Magnetic moments of SrMn2Sn2 (Cmcm)

The starting structure is that of SrSn4 (Cmcm), with the Sn on one of its sites replaced by Mn.

VASP relaxed the atoms and the lattice in PBE, with PBE PAW potentials (Mn_pv, Sr_sv, Sn_d), a 520 eV cutoff, Gaussian smearing of 0.1 eV and 6×4×6 k-points along the computed cell's own vectors. The spins are collinear and spin–orbit coupling is left out, so no moment has an orbital part. An atom's moment is the part within a sphere round it, so the atoms' moments needn't add up to the cell's. In a test, such moments on V to Ni lay typically 0.2 to 0.4 μB from measured ordered moments. In a test, a search of spin orders like the one below ended with antiparallel spins for three in four known antiferromagnets, and with parallel ones for seven in eight ferromagnets.

Computing times, on virtual CPUs of a shared Intel Xeon server
Method | k-points | Work | Runs | Total CPU time
PBE (VASP) | 6×4×6 | 1 cell of 10 atoms, relaxed | 13 | 9.6 h
A total includes any relaxation, mostly from another method's geometry, and further runs for band edges, spin states, other properties or references, whose cells and meshes can differ.

A machine-learned potential finds that the relaxed structure, once disturbed, distorts and gains about 22 meV per atom or more. The atoms moved far, or the cell changed much in shape, as it relaxed. So its bonds may not be those of the starting structure. The PBE formation energy is against the pure elements, each relaxed by the same method, and has no fitted corrections. In a test on known compounds, such values lay typically 0.05 eV per atom from measured enthalpies, and over 0.18 in one case of ten.

The crystal is orthorhombic (Cmcm). Its 10-atom cell in JSON:
{"lattice_angstrom": [[4.9295, 0.0, 0.0], [0.0, 0.0, 6.8747], [2.4648, -7.321, 0.0]], "species": ["Mn", "Mn", "Mn", "Mn", "Sr", "Sr", "Sn", "Sn", "Sn", "Sn"], "fractional": [[0.1787, 0.0718, 0.6425], [0.8213, 0.9282, 0.3575], [0.8213, 0.5718, 0.3575], [0.1787, 0.4282, 0.6425], [0.3946, 0.25, 0.2107], [0.6054, 0.75, 0.7893], [0.7056, 0.25, 0.5888], [0.2944, 0.75, 0.4112], [0.0, 0.0, 0.0], [0.0, 0.5, 0.0]]}

Spin moments in μB, in the same order of atoms:
PBE: 3.35 −3.35 3.35 −3.35 0.00 0.00 0.00 0.00 0.00 0.00

Property | Method and value
Net spin moment of the 10-atom cell | PBE gives 0.00 μB
Formation energy | PBE gives 0.024 eV/atom
Volume | PBE gives 24.81 Å³ per atom

In PBE the state given has antiparallel spins that cancel, and no gap or one of under 0.1 eV. Its spins started with sizes of 4 μB on Mn. The crystal was first relaxed from a start with parallel spins, and two other patterns of signs were then tried at that geometry. The lower lay 43 meV per atom of Mn below the first state, so it was relaxed in its turn and is the one given. The first had parallel spins, with a net moment of 13.70 μB for this cell. An order that wasn't tried may lie lower. The relaxation kept the symmetry of the atoms and their starting spins. Any distortions of under 0.02 Å were then averaged out.

As the formation energy is positive, the crystal is unstable against its elements in this method.